Relaxed structures: Ba2La4Sb3O2

Films of Ba2La4Sb3O2 with (101) faces were cut to different thicknesses. Each has the bulk's composition, and bare surfaces. Indices refer to the conventional cell of the ordered crystal (I4/mmm). The in-plane lattice was held at the bulk's, and all atoms relaxed.

Ba2La4Sb3O2 (I4/mmm), relaxed in WC (SIESTA):
{"group": "I4/mmm", "cell": {"a": 4.933, "c": 27.013}, "sites": [["Ba", "4e", 0, 0, 0.3042], ["La", "8g", 0, 0.5, 0.0791], ["O", "4e", 0, 0, 0.4053], ["Sb", "2a", 0, 0, 0], ["Sb", "4e", 0, 0, 0.1684]]}

The (101) surface of Ba2La4Sb3O2 (I4/mmm), 4.8 Å film, relaxed in r2SCAN (our DFT code):
11
Lattice="14.1034 0.0027 0 -0.8779 4.8954 0 0 0 17.062" pbc="T T F"
La 1.64 0.294 6.481
O 1.267 2.754 6.934
Ba 4.476 3.329 6.967
La 10.573 1.896 7.976
Sb 7.867 3.937 8.07
Sb 12.347 4.74 8.531
Sb 3.601 0.646 8.992
La 0.895 2.687 9.086
Ba 6.992 1.254 10.095
O 10.201 1.829 10.128
La 9.828 4.289 10.581

The (101) surface of Ba2La4Sb3O2 (I4/mmm), 4.8 Å film, relaxed in PBEsol (our DFT code):
11
Lattice="13.9008 0.0001 0 -0.8661 4.83 0 0 0 17.062" pbc="T T F"
La 1.594 0.286 6.506
O 1.241 2.715 6.929
Ba 4.395 3.281 7.048
La 10.442 1.872 7.973
Sb 7.771 3.886 8.063
Sb 12.168 4.675 8.531
Sb 3.531 0.633 8.999
La 0.861 2.647 9.089
Ba 6.908 1.239 10.014
O 10.061 1.804 10.133
La 9.709 4.234 10.556

The (101) surface of Ba2La4Sb3O2 (I4/mmm), 4.8 Å film, relaxed in WC (SIESTA):
11
Lattice="13.9502 -0.0043 0 -0.8708 4.8557 0 0 0 17.062" pbc="T T F"
La 1.66 0.298 6.672
O 1.512 2.777 6.925
Ba 4.235 3.265 7.214
Sb 7.789 3.903 7.821
La 10.506 1.884 7.92
Sb 12.21 4.696 8.531
La 0.835 2.656 9.142
Sb 3.552 0.637 9.241
Ba 7.106 1.274 9.847
O 9.829 1.763 10.137
La 9.682 4.242 10.39

The (101) surface of Ba2La4Sb3O2 (I4/mmm), 9.7 Å film, relaxed in r2SCAN (our DFT code):
22
Lattice="14.1034 0.0027 0 -0.8779 4.8954 0 0 0 21.8895" pbc="T T F"
La 1.746 0.313 6.561
O 1.588 2.811 6.743
Ba 4.322 3.301 6.938
Sb 7.812 3.927 7.885
La 10.422 1.869 8.063
Sb 12.241 4.722 8.326
La 0.683 2.649 8.952
Sb 3.514 0.63 9.263
Ba 7.086 1.271 10.01
O 9.984 1.79 10.374
La 9.858 4.294 10.563
La 0.731 0.131 11.326
O 0.605 2.635 11.515
Ba 3.503 3.155 11.879
Sb 7.075 3.795 12.626
La 9.906 1.776 12.937
Sb 11.573 4.602 13.564
La 0.167 2.556 13.827
Sb 2.777 0.498 14.004
Ba 6.267 1.124 14.952
O 9.001 1.614 15.146
La 8.843 4.112 15.328

The (101) surface of Ba2La4Sb3O2 (I4/mmm), 9.7 Å film, relaxed in PBEsol (our DFT code):
22
Lattice="13.9008 0.0001 0 -0.8661 4.83 0 0 0 21.8895" pbc="T T F"
La 1.685 0.302 6.608
O 1.57 2.774 6.751
Ba 4.245 3.254 7.065
Sb 7.678 3.869 7.968
La 10.268 1.841 8.117
Sb 12.045 4.653 8.337
La 0.652 2.61 8.965
Sb 3.442 0.617 9.264
Ba 6.98 1.252 10.066
O 9.834 1.764 10.41
La 9.727 4.237 10.589
La 0.71 0.127 11.301
O 0.602 2.601 11.48
Ba 3.457 3.113 11.824
Sb 6.994 3.747 12.625
La 9.784 1.755 12.924
Sb 11.425 4.542 13.552
La 0.168 2.523 13.772
Sb 2.758 0.495 13.921
Ba 6.191 1.11 14.824
O 8.866 1.59 15.139
La 8.751 4.062 15.282

The (101) surface of Ba2La4Sb3O2 (I4/mmm), 9.7 Å film, relaxed in WC (SIESTA):
22
Lattice="13.9502 -0.0043 0 -0.8708 4.8557 0 0 0 21.8895" pbc="T T F"
La 1.69 0.303 6.621
O 1.634 2.799 6.718
Ba 4.247 3.268 7.2
Sb 7.721 3.891 7.894
La 10.325 1.852 8.079
Sb 12.087 4.674 8.308
La 0.642 2.621 8.965
Sb 3.484 0.625 9.296
Ba 7.062 1.266 10.038
O 9.854 1.767 10.392
La 9.784 4.26 10.586
La 0.688 0.123 11.304
O 0.618 2.617 11.497
Ba 3.41 3.117 11.851
Sb 6.988 3.759 12.594
La 9.829 1.763 12.925
Sb 11.464 4.562 13.582
La 0.146 2.532 13.811
Sb 2.751 0.493 13.996
Ba 6.225 1.116 14.689
O 8.838 1.585 15.172
La 8.782 4.081 15.269

The (101) surface of Ba2La4Sb3O2 (I4/mmm), 14.5 Å film, relaxed in r2SCAN (our DFT code):
33
Lattice="14.1034 0.0027 0 -0.8779 4.8954 0 0 0 26.7171" pbc="T T F"
La 1.763 0.316 6.523
O 1.582 2.81 6.716
Ba 4.331 3.303 6.882
Sb 7.806 3.926 7.815
La 10.415 1.868 8.006
Sb 12.223 4.718 8.288
La 0.668 2.646 8.908
Sb 3.522 0.632 9.261
Ba 7.073 1.268 9.957
O 9.941 1.783 10.325
La 9.809 4.285 10.507
La 0.722 0.13 11.281
O 0.655 2.644 11.398
Ba 3.394 3.135 11.85
Sb 7.053 3.791 12.584
La 9.813 1.76 12.964
Sb 11.468 4.583 13.359
La -0.102 2.508 13.753
Sb 2.658 0.477 14.133
Ba 6.316 1.133 14.867
O 9.056 1.624 15.319
La 8.988 4.138 15.436
La 13.127 4.88 16.21
O -0.231 2.485 16.392
Ba 2.637 2.999 16.76
Sb 6.188 3.636 17.456
La 9.042 1.621 17.809
Sb 10.713 4.448 18.429
La 13.398 2.403 18.711
Sb 1.904 0.341 18.902
Ba 5.38 0.965 19.835
O 8.129 1.458 20.001
La 7.947 3.952 20.194

The (101) surface of Ba2La4Sb3O2 (I4/mmm), 14.5 Å film, relaxed in PBEsol (our DFT code):
33
Lattice="13.9008 0.0001 0 -0.8661 4.83 0 0 0 26.7171" pbc="T T F"
La 1.699 0.305 6.617
O 1.578 2.776 6.759
Ba 4.245 3.254 7.048
Sb 7.661 3.866 7.916
La 10.246 1.837 8.096
Sb 12.031 4.65 8.335
La 0.636 2.607 8.957
Sb 3.45 0.619 9.299
Ba 6.956 1.247 10.049
O 9.77 1.752 10.391
La 9.663 4.225 10.55
La 0.703 0.126 11.298
O 0.657 2.611 11.417
Ba 3.345 3.092 11.864
Sb 6.959 3.741 12.617
La 9.675 1.735 12.966
Sb 11.302 4.519 13.359
La -0.105 2.474 13.751
Sb 2.611 0.468 14.1
Ba 6.225 1.116 14.853
O 8.913 1.598 15.3
La 8.867 4.083 15.419
La 12.942 4.813 16.167
O -0.2 2.457 16.326
Ba 2.614 2.961 16.668
Sb 6.12 3.59 17.418
La 8.934 1.602 17.76
Sb 10.574 4.389 18.383
La 13.224 2.371 18.621
Sb 1.909 0.342 18.801
Ba 5.325 0.955 19.669
O 7.992 1.433 19.958
La 7.871 3.904 20.1

The (101) surface of Ba2La4Sb3O2 (I4/mmm), 14.5 Å film, relaxed in WC (SIESTA):
33
Lattice="13.9502 -0.0043 0 -0.8708 4.8557 0 0 0 26.7171" pbc="T T F"
La 1.694 0.304 6.607
O 1.639 2.8 6.701
Ba 4.246 3.267 7.198
Sb 7.685 3.884 7.851
La 10.292 1.846 8.055
Sb 12.07 4.67 8.279
La 0.622 2.617 8.929
Sb 3.491 0.626 9.306
Ba 7.029 1.261 10.051
O 9.791 1.756 10.378
La 9.715 4.248 10.524
La 0.692 0.124 11.277
O 0.668 2.626 11.407
Ba 3.335 3.104 11.88
Sb 6.97 3.756 12.612
La 9.725 1.744 12.96
Sb 11.341 4.54 13.359
La -0.122 2.484 13.757
Sb 2.633 0.472 14.105
Ba 6.267 1.124 14.837
O 8.935 1.602 15.31
La 8.91 4.104 15.44
La 12.967 4.831 16.193
O -0.188 2.472 16.339
Ba 2.573 2.967 16.666
Sb 6.112 3.602 17.411
La 8.981 1.611 17.788
Sb 10.612 4.409 18.438
La 13.261 2.378 18.662
Sb 1.918 0.344 18.866
Ba 5.357 0.961 19.519
O 7.964 1.428 20.016
La 7.908 3.924 20.11
